Relaxed structures: Co2Cu2NiAg

In Co2Cu2NiAg, every Cu atom was replaced by Ru, Rh or Ir. Each began in the structure of Co2Cu2NiAg, and the atoms and the lattice relaxed within its symmetry.

Co2Cu2NiAg (Amm2), spin-polarized, relaxed in PBEsol (VASP):
{"group": "Amm2", "cell": {"a": 3.8, "b": 3.532, "c": 10.587}, "sites": [["Ag", "2a", 0, 0, 0.6639], ["Co", "2b", 0.5, 0, 0.1772], ["Co", "2b", 0.5, 0, 0.8329], ["Cu", "2a", 0, 0, 0.3392], ["Cu", "2a", 0, 0, 0.9932], ["Ni", "2b", 0.5, 0, 0.4936]]}

Co2Rh2NiAg (Amm2), held on the lattice of Co2Cu2NiAg, spin-polarized, relaxed in PBEsol (VASP):
{"group": "Amm2", "cell": {"a": 3.8, "b": 3.531, "c": 10.587}, "sites": [["Ag", "2a", 0, 0, 0.666], ["Co", "2b", 0.5, 0, 0.1708], ["Co", "2b", 0.5, 0, 0.8342], ["Ni", "2b", 0.5, 0, 0.4963], ["Rh", "2a", 0, 0, 0.3364], ["Rh", "2a", 0, 0, 0.9964]]}
